Computed properties of La2Ir2I (P63/mmc)

This crystal was derived from La2Ru2I (P63/mmc) by replacing Ru by Ir.

The geometry is from PBE (VASP, 450 eV cutoff) under symmetry constraints. Values from the machine-learned potential PET-OMat-S follow a separate relaxation.

Computing times, on virtual CPUs of a shared server
Method | k-points | One run
PBE (VASP) | 9×9×2 | 3.8 min on 2 CPUs
r2SCAN+rVV10 (VASP) | 9×9×2 | 17 min on 4 CPUs
PET-OMat-S | n/a | under 1 s on 1 CPU
One run is the wall time to compute the 10-atom cell from scratch, at fixed geometry with those k-points, plus any analysis of its bands, orbitals and charges, which differs between methods.

The density of states is a broadened average over interpolated bands, and can be 20% or more from the value at the Fermi level itself. The formation energy's elemental references include the I2 molecule.

data_La2Ir2I
_symmetry_space_group_name_H-M 'P63/mmc'
_symmetry_Int_Tables_number 194
_cell_length_a 4.368
_cell_length_b 4.368
_cell_length_c 17.742
_cell_angle_alpha 90
_cell_angle_beta 90
_cell_angle_gamma 120
loop_
_atom_site_label
_atom_site_fract_x
_atom_site_fract_y
_atom_site_fract_z
Ir1 0.6667 0.3333 0.0007
I1 0.3333 0.6667 0.25
La1 0 0 0.1061

Property | PBE | PET-OMat-S
Formation energy (eV/atom) | −1.035 | −1.049
Volume per atom (Å³) | 29.32 | 29.50
Bulk modulus (GPa) | n/a | 57
Density of states at E_F (states/eV per atom) | 0.72 | n/a
Shear modulus (GPa) | n/a | 23
Debye temperature from elasticity (K) | n/a | 172
Highest phonon at Γ (cm⁻¹) | n/a | 207

It has no band gap in PBE, and the states at the Fermi level are mainly La d and Ir d. PBE in the program GPAW has no result, as it didn't converge within the allowed steps. PBEsol in the program GPAW has no result, as it didn't converge within the allowed steps.

At 0 K, local-orbital PBE in the program SIESTA finds a vibration that is very soft or unstable.